Relaxed structures: Ti2Ir2Sn

One point defect at a time was put into Ti2Ir2Sn: Ti vacancy; Sn vacancy; Ir vacancy. The perfect cell has 30 atoms. Its lattice was held, and the atoms relaxed.

Ti2Ir2Sn (P4/mbm), relaxed in r2SCAN:
{"group": "P4/mbm", "cell": {"a": 7.467, "c": 2.974}, "sites": [["Ir", "4h", 0.1328, 0.3672, 0.5], ["Sn", "2b", 0, 0, 0.5], ["Ti", "4g", 0.1593, 0.6593, 0]]}

Ti2Ir2Sn (P4/mbm), relaxed in PBEsol:
{"group": "P4/mbm", "cell": {"a": 7.428, "c": 2.953}, "sites": [["Ir", "4h", 0.1323, 0.3677, 0.5], ["Sn", "2b", 0, 0, 0.5], ["Ti", "4g", 0.1599, 0.6599, 0]]}

A neutral Ti vacancy in Ti2Ir2Sn (P4/mbm), 30-atom cell, relaxed in r2SCAN:
{"group": "Amm2", "cell": {"a": 8.922, "b": 10.56, "c": 10.56}, "sites": [["Ir", "2b", 0.5, 0, 0.1314], ["Ir", "2b", 0.5, 0, 0.863], ["Ir", "4c", 0.1632, 0, 0.8695], ["Ir", "4c", 0.1696, 0, 0.135], ["Ir", "4e", 0.5, 0.1328, 0.5012], ["Ir", "8f", 0.1661, 0.1346, 0.4994], ["Sn", "4e", 0.5, 0.249, 0.2488], ["Sn", "8f", 0.163, 0.2439, 0.7491], ["Ti", "2a", 0, 0, 0.3425], ["Ti", "4c", 0.3233, 0, 0.6578], ["Ti", "4c", 0.3316, 0, 0.3431], ["Ti", "4d", 0, 0.16, 0.0076], ["Ti", "8f", 0.3319, 0.1587, 0.9957]]}

A neutral Ti vacancy in Ti2Ir2Sn (P4/mbm), 30-atom cell, relaxed in PBEsol:
{"group": "Amm2", "cell": {"a": 8.86, "b": 10.505, "c": 10.505}, "sites": [["Ir", "2b", 0.5, 0, 0.1305], ["Ir", "2b", 0.5, 0, 0.8634], ["Ir", "4c", 0.1619, 0, 0.869], ["Ir", "4c", 0.17, 0, 0.1337], ["Ir", "4e", 0.5, 0.1322, 0.5016], ["Ir", "8f", 0.1652, 0.1336, 0.5003], ["Sn", "4e", 0.5, 0.2486, 0.2489], ["Sn", "8f", 0.1633, 0.2448, 0.7496], ["Ti", "2a", 0, 0, 0.3406], ["Ti", "4c", 0.3238, 0, 0.659], ["Ti", "4c", 0.3315, 0, 0.3426], ["Ti", "4d", 0, 0.1606, 0.0074], ["Ti", "8f", 0.332, 0.1597, 0.9954]]}

A neutral Sn vacancy in Ti2Ir2Sn (P4/mbm), 30-atom cell, relaxed in r2SCAN:
{"group": "P4/m", "cell": {"a": 7.467, "c": 8.922}, "sites": [["Ir", "4j", 0.1315, 0.3631, 0], ["Ir", "8l", 0.1309, 0.3637, 0.3314], ["Sn", "1c", 0.5, 0.5, 0], ["Sn", "2g", 0, 0, 0.3289], ["Sn", "2h", 0.5, 0.5, 0.3345], ["Ti", "4k", 0.1578, 0.6624, 0.5], ["Ti", "8l", 0.1626, 0.6532, 0.1654]]}

A neutral Sn vacancy in Ti2Ir2Sn (P4/mbm), 30-atom cell, relaxed in PBEsol:
{"group": "P4/m", "cell": {"a": 7.428, "c": 8.86}, "sites": [["Ir", "4j", 0.1303, 0.3626, 0], ["Ir", "8l", 0.1298, 0.3638, 0.3317], ["Sn", "1c", 0.5, 0.5, 0], ["Sn", "2g", 0, 0, 0.3244], ["Sn", "2h", 0.5, 0.5, 0.3345], ["Ti", "4k", 0.1596, 0.6621, 0.5], ["Ti", "8l", 0.1645, 0.653, 0.1654]]}

A neutral Ir vacancy in Ti2Ir2Sn (P4/mbm), 30-atom cell, relaxed in r2SCAN:
{"group": "Amm2", "cell": {"a": 8.922, "b": 10.56, "c": 10.56}, "sites": [["Ir", "2a", 0, 0, 0.1176], ["Ir", "4c", 0.3302, 0, 0.1336], ["Ir", "4c", 0.3435, 0, 0.8683], ["Ir", "4d", 0, 0.1334, 0.5028], ["Ir", "8f", 0.3287, 0.1329, 0.5028], ["Sn", "4d", 0, 0.247, 0.2485], ["Sn", "8f", 0.3326, 0.2499, 0.7522], ["Ti", "2b", 0.5, 0, 0.3435], ["Ti", "2b", 0.5, 0, 0.6571], ["Ti", "4c", 0.1655, 0, 0.3421], ["Ti", "4c", 0.1691, 0, 0.6678], ["Ti", "4e", 0.5, 0.1622, 0.0133], ["Ti", "8f", 0.1673, 0.1536, 0.9853]]}

A neutral Ir vacancy in Ti2Ir2Sn (P4/mbm), 30-atom cell, relaxed in PBEsol:
{"group": "Amm2", "cell": {"a": 8.86, "b": 10.505, "c": 10.505}, "sites": [["Ir", "2a", 0, 0, 0.1174], ["Ir", "4c", 0.3293, 0, 0.1331], ["Ir", "4c", 0.3446, 0, 0.8691], ["Ir", "4d", 0, 0.1331, 0.5029], ["Ir", "8f", 0.3282, 0.1325, 0.5031], ["Sn", "4d", 0, 0.2465, 0.2474], ["Sn", "8f", 0.3324, 0.2498, 0.2523], ["Ti", "2b", 0.5, 0, 0.3432], ["Ti", "2b", 0.5, 0, 0.6571], ["Ti", "4c", 0.1651, 0, 0.3414], ["Ti", "4c", 0.1677, 0, 0.6707], ["Ti", "4e", 0.5, 0.1632, 0.0143], ["Ti", "8f", 0.1667, 0.1543, 0.9839]]}
